Ca4PbO5 (I4/m)

Ca4PbO5 was derived from Sr4PbO5 (I4) by replacing Sr by Ca.

HSE06: hybrid DFT (our DFT code), gave the structure
r2SCAN: meta-GGA DFT (our DFT code), relaxed for itself
SevenNet-l3i5: machine-learned potential, relaxed for itself

Computing times, on virtual CPUs of a shared AMD EPYC server
Method | k-points | One run
HSE06 (our DFT code) | 5×5×5 | 74 s on 2 CPUs
r2SCAN (our DFT code) | 5×5×5 | 36 s on 1 CPU
r2SCAN+rVV10 (VASP) | 5×5×5 | not given
TM (VASP) | 5×5×5 | not given
RS-DDH (VASP) | 3×3×3 | not given
SevenNet-l3i5 | n/a | under 1 s on 1 CPU
One run is the wall time to compute the 10-atom cell from scratch, at fixed geometry with those k-points, plus any analysis of its bands, orbitals and charges, which differs between methods. One run of RS-DDH (VASP) leaves out the run for its permittivity.

Spin-orbit coupling is left out of the properties listed below, though the crystal holds Pb. A review of the runs doubts the band gap from HSE06 (our DFT code), r2SCAN (our DFT code) and SevenNet-l3i5, as the cell's symmetry or starting geometry may have kept it from a lower structure.

The crystal is tetragonal (I4/m). Its primitive cell in fractional coordinates:
a, b, c = 5.99, 5.99, 5.99 Å; α, β, γ = 99.62°, 99.62°, 131.74°
O 0.9967 0.9967 0
O 0.6055 0.8115 0.4235
O 0.182 0.6055 0.794
O 0.388 0.182 0.5765
O 0.8115 0.388 0.206
Ca 0.0995 0.2989 0.4049
Ca 0.6946 0.0995 0.8006
Ca 0.894 0.6946 0.5951
Ca 0.2989 0.894 0.1994
Pb 0.4967 0.4967 0

Ca has 6 O at 2.33 to 2.47 Å; Pb has 6 O at 2.45 to 2.57 Å.

Property | HSE06 | r2SCAN | SevenNet-l3i5
Band gap (eV) | 3.48 | 2.91 | n/a
Formation energy (eV/atom) | −2.538 | −2.764 | −2.524
Volume per atom (Å³) | 14.64 | 14.61 | 14.96
Bulk modulus (GPa) | n/a | n/a | 95
Harmonic-mean electron mass (m_e) | n/a | 0.981 | n/a
Shear modulus (GPa) | n/a | n/a | 56

In HSE06 the gap is nearly direct.

At 0 K, HSE06 finds it unstable, with imaginary vibration at the zone centre (down to 123i cm⁻¹), though PBEsol in our DFT code finds no imaginary vibration at the zone centre.